Relaxed structures: Cs3As5O9

One point defect at a time was put into Cs3As5O9: O vacancy (2-fold site); As vacancy (site 2 of 2). The perfect cell has 34 atoms. Its lattice was held, and the atoms relaxed.

Cs3As5O9 (P31m), relaxed in PBE (VASP):
{"group": "P31m", "cell": {"a": 8.719, "c": 6.231}, "sites": [["As", "2b", "1/3", "2/3", 0.5262], ["As", "3c", 0, 0.2628, 0.503], ["Cs", "3c", 0, 0.6265, 0.0069], ["O", "3c", 0, 0.3245, 0.7633], ["O", "6d", 0.1864, 0.469, 0.3726]]}

A neutral O vacancy (2-fold site) in Cs3As5O9 (P31m), 34-atom cell, relaxed in PBE (VASP):
33
Lattice="8.7186 0 0 -4.3593 7.5505 0 0 0 12.4621" pbc="T T T"
O 5.75 5.128 1.348
O 1.566 7.544 1.348
As 6.476 0.055 2.971
As 4.282 2.584 2.961
As 0.097 5 2.961
As -3.19 5.636 2.971
As 1.17 2.026 3.384
O 5.527 1.499 3.741
O -1.465 5.536 3.741
O 4.802 4.104 3.827
O 1.153 6.211 3.827
O 2.931 2.181 4.109
O 0.423 3.628 4.109
Cs 7.138 2.669 6.17
Cs 2.726 4.722 6.193
Cs -1.258 7.516 6.17
O 5.779 4.998 7.683
O 1.439 7.504 7.683
O 1.385 2.399 7.846
As 4.301 2.488 9.21
As 0.005 4.969 9.21
As 5.502 5.518 9.284
As 2.027 7.524 9.284
As 1.127 1.953 9.472
O 5.425 1.379 10.122
O 4.77 3.986 10.142
O -1.518 5.388 10.122
O 1.067 6.124 10.142
O 2.851 2.125 10.259
O 0.415 3.532 10.259
Cs 6.95 2.806 12.395
Cs 2.802 4.853 12.391
Cs -1.045 7.422 12.395

A neutral As vacancy (site 2 of 2) in Cs3As5O9 (P31m), 34-atom cell, spin-polarized, relaxed in PBE (VASP):
33
Lattice="8.7186 0 0 -4.3593 7.5505 0 0 0 12.4621" pbc="T T T"
Cs 6.86 2.854 0.003
O 6.012 0.062 1.358
O -2.98 5.182 1.582
O 1.075 2.989 1.658
As -0.044 5.309 2.645
O 0.424 3.354 2.771
As 2.214 7.548 2.98
As 4.18 2.377 3.259
As -3.149 5.481 3.262
O 1.301 5.922 3.641
O 5.576 1.231 3.884
O -1.29 5.219 3.909
O 4.959 3.931 4.015
O 3.036 2.105 4.478
Cs 7.125 2.672 6.143
Cs 2.715 4.55 6.169
Cs -1.208 7.466 6.283
O 5.765 4.952 7.668
O 5.823 0.062 7.751
O 1.281 2.392 7.886
As -0.034 5.05 9.206
As 5.465 5.556 9.236
As 4.247 2.552 9.27
As 6.351 0.05 9.371
As 1.05 2.021 9.535
O -1.553 5.588 10.069
O 5.269 1.375 10.215
O 0.244 3.581 10.248
O 4.835 4.026 10.177
O 1.08 6.132 10.161
O 2.767 2.33 10.314
Cs 3.278 0.042 12.396
Cs 2.915 4.995 12.425
